Relaxed structures: Co2Ni3Pd3

A uniaxial stress strained Co2Ni3Pd3 along [010]. Positive strain is tensile. Indices refer to the conventional cell of the ordered crystal (P2/m). On the hexagonal axes of the simpler crystal in which Ni and Pd aren't told apart, [010] is of the type <11-20>. The atoms and the rest of the lattice relaxed, so that the only stress is the imposed one.

Co2Ni3Pd3 (P2/m), -2% uniaxial strain along [010], spin-polarized, relaxed in PBEsol (VASP):
{"group": "P2/m", "cell": {"a": 4.435, "b": 2.561, "c": 8.624, "beta": 101.48}, "sites": [["Co", "1a", 0, 0, 0], ["Co", "1e", 0.5, 0.5, 0], ["Ni", "1g", 0.5, 0, 0.5], ["Ni", "2m", 0.2422, 0, 0.7639], ["Pd", "1f", 0, 0.5, 0.5], ["Pd", "2n", 0.2649, 0.5, 0.2447]]}

Co2Ni3Pd3 (P2/m), -1% uniaxial strain along [010], spin-polarized, relaxed in PBEsol (VASP):
{"group": "P2/m", "cell": {"a": 4.418, "b": 2.587, "c": 8.616, "beta": 101.8}, "sites": [["Co", "1a", 0, 0, 0], ["Co", "1e", 0.5, 0.5, 0], ["Ni", "1g", 0.5, 0, 0.5], ["Ni", "2m", 0.242, 0, 0.7639], ["Pd", "1f", 0, 0.5, 0.5], ["Pd", "2n", 0.2652, 0.5, 0.2448]]}

Co2Ni3Pd3 (P2/m), +1% uniaxial strain along [010], spin-polarized, relaxed in PBEsol (VASP):
{"group": "P2/m", "cell": {"a": 4.381, "b": 2.639, "c": 8.599, "beta": 102.46}, "sites": [["Co", "1a", 0, 0, 0], ["Co", "1e", 0.5, 0.5, 0], ["Ni", "1g", 0.5, 0, 0.5], ["Ni", "2m", 0.2418, 0, 0.764], ["Pd", "1f", 0, 0.5, 0.5], ["Pd", "2n", 0.2657, 0.5, 0.2449]]}

Co2Ni3Pd3 (P2/m), +2% uniaxial strain along [010], spin-polarized, relaxed in PBEsol (VASP):
{"group": "P2/m", "cell": {"a": 4.362, "b": 2.665, "c": 8.591, "beta": 102.8}, "sites": [["Co", "1a", 0, 0, 0], ["Co", "1e", 0.5, 0.5, 0], ["Ni", "1g", 0.5, 0, 0.5], ["Ni", "2m", 0.2418, 0, 0.7641], ["Pd", "1f", 0, 0.5, 0.5], ["Pd", "2n", 0.266, 0.5, 0.245]]}

Co2Ni3Pd3 (P2/m), +2% uniaxial strain along [010], other dimensions held, spin-polarized, relaxed in PBEsol (VASP):
{"group": "P2/m", "cell": {"a": 4.399, "b": 2.665, "c": 8.608, "beta": 102.13}, "sites": [["Co", "1a", 0, 0, 0], ["Co", "1e", 0.5, 0.5, 0], ["Ni", "1g", 0.5, 0, 0.5], ["Ni", "2m", 0.2434, 0, 0.7639], ["Pd", "1f", 0, 0.5, 0.5], ["Pd", "2n", 0.2641, 0.5, 0.2447]]}
